Relaxed structures: TaSe2

Superlattices of TaSe2 and NbSe2 were built with (0001) interfaces. Each has n planes of Ta and then n of Nb, and n was varied. Each stands free: its atoms and lattice relaxed, so the two kinds of layer share one in-plane lattice. The two pure crystals are given unstrained, in the same structure.

NbSe2 (R-3m), relaxed in r2SCAN+D3(BJ):
{"group": "R-3m", "cell": {"a": 3.48, "c": 38.008}, "sites": [["Nb", "6c", 0, 0, 0.0822], ["Se", "6c", 0, 0, 0.2077], ["Se", "6c", 0, 0, 0.3723]]}

NbSe2 (R-3m), relaxed in rVV10:
{"group": "R-3m", "cell": {"a": 3.519, "c": 38.454}, "sites": [["Nb", "6c", 0, 0, 0.0823], ["Se", "6c", 0, 0, 0.2071], ["Se", "6c", 0, 0, 0.3718]]}

NbSe2 (R-3m), relaxed in HSE06+D3(BJ):
{"group": "R-3m", "cell": {"a": 3.385, "c": 36.641}, "sites": [["Nb", "6c", 0, 0, 0.0819], ["Se", "6c", 0, 0, 0.2058], ["Se", "6c", 0, 0, 0.3698]]}
